Relaxed structures: Ba2LaAg5S6

In Ba2LaAg5S6, one S atom in 12 (next to 5 Ag) was replaced by O, Br or Te. All runs used one cell of 28 atoms, in which the atoms and the lattice relaxed.

Ba2LaAg5S6 (C2/m), relaxed in r2SCAN (VASP):
{"group": "C2/m", "cell": {"a": 14.015, "b": 4.263, "c": 11.25, "beta": 94.71}, "sites": [["Ag", "2a", 0, 0, 0], ["Ag", "4i", 0.0197, 0, 0.2537], ["Ag", "4i", 0.1436, 0.5, 0.9641], ["Ba", "4i", 0.249, 0.5, 0.2909], ["La", "2d", 0, 0.5, 0.5], ["S", "4i", 0.0858, 0.5, 0.7426], ["S", "4i", 0.1322, 0, 0.4477], ["S", "4i", 0.158, 0, 0.0994]]}

Ba2LaAg5S6 (started in C2/m), relaxed in PBEsol (VASP) (doubtful: it relaxed to a cell whose proportions differ from the given one's by over 8%):
{"group": "P-1", "cell": {"a": 4.21, "b": 7.188, "c": 11.023, "alpha": 93.87, "beta": 90.01, "gamma": 107.02}, "sites": [["Ag", "1a", 0, 0, 0], ["Ag", "2i", 0.0214, 0.0431, 0.257], ["Ag", "2i", 0.3563, 0.7125, 0.0345], ["Ba", "2i", 0.2492, 0.4983, 0.7111], ["La", "1f", 0.5, 0, 0.5], ["S", "2i", 0.1345, 0.269, 0.4484], ["S", "2i", 0.1594, 0.3188, 0.0991], ["S", "2i", 0.4165, 0.8332, 0.2549]]}

O substituting for S (next to 5 Ag) in Ba2LaAg5S6 (C2/m), 1 in 12, relaxed in r2SCAN (VASP) (doubtful: the result may have an error that comes from the set-up or the analysis):
28
Lattice="-6.9627 2.1192 0.1263 0.0014 8.4787 -0.0585 1.1652 -4.1635 -11.2207" pbc="T T T"
Ag 0.967 -0.432 -11.159
Ag -1.698 -2.229 -10.882
Ag -5.272 -2.01 -10.879
Ag -0.472 2.201 -10.901
S -3.847 2.14 -10.024
O -3.6 -2.028 -9.593
S -0.355 -2.04 -8.388
S -0.465 2.181 -8.369
Ag -5.927 2.225 -8.264
Ag -6.01 6.404 -8.234
Ba -2.827 4.444 -8.098
Ba -2.813 -0.061 -8.032
S -4.489 2.208 -6.151
S -4.501 6.435 -6.152
La 0.576 -2.023 -5.667
La 0.564 2.197 -5.681
S -1.293 0.073 -4.986
S -1.296 4.355 -5.012
Ba -3.018 2.196 -3.313
Ba -2.99 6.471 -3.261
S -5.358 4.36 -2.893
S -5.345 8.618 -2.859
Ag 0.152 0.159 -2.752
Ag 0.096 4.334 -2.809
S -2.184 4.245 -1.111
S -1.653 8.558 -0.965
Ag -4.736 4.362 -0.45
Ag -5.224 7.979 -0.546

O substituting for S (next to 5 Ag) in Ba2LaAg5S6 (C2/m), 1 in 12, relaxed in PBEsol (VASP) (doubtful: it relaxed to a cell whose proportions differ from the given one's by over 8%):
28
Lattice="-6.8316 2.0809 0.0882 0.0172 8.3781 -0.0484 1.0755 -4.1235 -10.9868" pbc="T T T"
Ag 0.899 -0.597 -10.901
Ag -5.248 -1.994 -10.695
Ag -0.382 2.106 -10.705
Ag -1.576 -2.122 -10.649
S -3.803 2.093 -9.839
O -3.576 -1.985 -9.443
S -0.374 -2.007 -8.263
S -0.484 2.16 -8.213
Ag -5.83 2.202 -8.104
Ba -2.804 4.391 -7.991
Ag -5.93 6.316 -8.049
Ba -2.794 -0.051 -7.877
S -4.419 2.173 -6.035
S -4.424 6.345 -6.035
La 0.517 -1.995 -5.548
La 0.521 2.172 -5.546
S -1.344 0.075 -4.902
S -1.334 4.307 -4.921
Ba -3.01 2.164 -3.226
Ba -2.98 6.395 -3.166
Ag 0.082 0.158 -2.753
S -5.303 4.291 -2.81
Ag 0.064 4.28 -2.788
S -5.296 8.512 -2.818
S -2.109 4.203 -1.106
S -1.636 8.426 -0.932
Ag -5.297 7.848 -0.544
Ag -4.584 4.25 -0.426

Br substituting for S (next to 5 Ag) in Ba2LaAg5S6 (C2/m), 1 in 12, relaxed in r2SCAN (VASP):
28
Lattice="-7.0685 2.1277 0.0267 0.0174 8.5675 0.0319 0.9774 -4.3236 -11.3194" pbc="T T T"
Ag 0.909 0.405 -11.225
Ag -0.745 -2.192 -10.961
Ag -1.526 1.978 -10.879
Br -3.932 -1.938 -10.225
S -4.008 2.066 -9.94
S -0.494 -2.14 -8.426
Ag -6.21 6.365 -8.449
Ag -6.144 2.148 -8.348
S -0.543 2.129 -8.31
Ba -2.831 4.282 -7.947
Ba -2.809 0.011 -7.84
S -4.663 6.386 -6.28
S -4.665 2.144 -6.204
La -6.555 -0.03 -5.659
La -6.561 4.267 -5.587
S -1.363 -0.023 -5.004
S -1.371 4.282 -5.038
Ba -3.207 2.114 -3.263
Ba -3.144 6.401 -3.328
S -5.515 8.518 -2.983
S -5.585 4.232 -2.883
Ag 0.014 -0.066 -2.758
Ag -0.002 4.302 -2.759
S -2.132 4.216 -1.153
S -2.118 8.624 -1.062
Ag -5.084 4.919 -0.598
Ag -4.705 8.248 -0.525
Ag -0.043 7.555 -0.015

Br substituting for S (next to 5 Ag) in Ba2LaAg5S6 (C2/m), 1 in 12, relaxed in PBEsol (VASP) (doubtful: it relaxed to a cell whose proportions differ from the given one's by over 8%):
28
Lattice="-6.9514 2.0898 0.0257 0.0186 8.4199 0.0331 0.959 -4.2514 -11.0834" pbc="T T T"
Ag 0.887 0.265 -10.988
Ag -0.814 -2.163 -10.734
Ag -1.481 1.955 -10.643
Br -3.902 -1.96 -10.056
S -3.99 2.098 -9.713
S -0.497 -2.099 -8.263
S -0.519 2.11 -8.219
Ag -6.091 6.28 -8.207
Ag -6.076 2.103 -8.107
Ba -2.791 0.018 -7.677
Ba -2.791 4.218 -7.725
S -4.56 2.104 -6.073
S -4.559 6.298 -6.141
La -6.46 -0.02 -5.524
La -6.455 4.203 -5.479
S -1.39 0.002 -4.913
S -1.391 4.204 -4.913
Ba -3.092 6.305 -3.299
Ba -3.15 2.079 -3.22
Ag 0.004 -0.009 -2.78
S -5.496 4.172 -2.798
Ag 0.009 4.212 -2.758
S -5.468 8.401 -2.829
S -2.114 4.164 -1.114
S -2.03 8.457 -1.03
Ag -4.846 4.819 -0.552
Ag -4.568 8.003 -0.523
Ag 0.001 7.397 -0.064

Te substituting for S (next to 5 Ag) in Ba2LaAg5S6 (C2/m), 1 in 12, relaxed in r2SCAN (VASP):
28
Lattice="-7.0928 2.1334 -0.0092 0.0086 8.5624 0.0212 0.932 -4.308 -11.3218" pbc="T T T"
Ag 0.906 0.095 -11.236
Ag -0.909 -2.228 -10.932
Ag -1.36 2.033 -10.875
Te -3.922 -2.111 -10.366
S -4.059 2.16 -10.08
Ag -6.117 6.409 -8.479
S -0.522 -2.141 -8.375
Ag -6.153 2.133 -8.389
S -0.533 2.139 -8.388
Ba -2.862 0.042 -7.898
Ba -2.851 4.244 -7.9
S -4.72 6.405 -6.256
S -4.718 2.135 -6.221
La -6.621 -0.022 -5.67
La -6.62 4.274 -5.649
S -1.429 -0.002 -5.05
S -1.421 4.266 -5.028
Ba -3.243 6.394 -3.347
Ba -3.272 2.13 -3.248
S -5.622 4.267 -2.954
S -5.606 8.536 -2.972
Ag -0.024 -0.015 -2.868
Ag -0.014 4.282 -2.799
S -2.193 8.5 -1.188
S -2.084 4.264 -1.131
Ag -5.056 4.579 -0.511
Ag -4.96 8.381 -0.523
Ag -0.15 8.28 -0.004

Te substituting for S (next to 5 Ag) in Ba2LaAg5S6 (C2/m), 1 in 12, relaxed in PBEsol (VASP) (doubtful: it relaxed to a cell whose proportions differ from the given one's by over 8%):
28
Lattice="-6.9608 2.1011 -0.0348 0.0131 8.448 0.0298 0.8677 -4.2618 -11.0925" pbc="T T T"
Ag 0.838 0.111 -11.004
Ag -0.893 -2.244 -10.741
Ag -1.447 1.97 -10.685
Te -3.861 -2.069 -10.193
S -4.028 2.14 -9.859
S -0.534 2.111 -8.257
Ag -6.012 6.313 -8.29
S -0.519 -2.116 -8.24
Ag -6.077 2.102 -8.194
Ba -2.827 0.039 -7.764
Ba -2.808 4.193 -7.77
S -4.634 2.102 -6.101
S -4.631 6.314 -6.138
La 0.434 -2.129 -5.547
La 0.436 2.112 -5.521
S -1.451 -0.004 -4.953
S -1.444 4.207 -4.934
Ba -3.215 6.302 -3.273
Ba -3.251 2.094 -3.173
S -5.559 4.204 -2.882
S -5.537 8.412 -2.9
Ag -0.043 -0.019 -2.837
Ag -0.042 4.221 -2.782
S -2.15 8.382 -1.162
S -2.065 4.179 -1.112
Ag -4.913 4.565 -0.504
Ag -4.827 8.269 -0.509
Ag -0.139 8.061 0.027
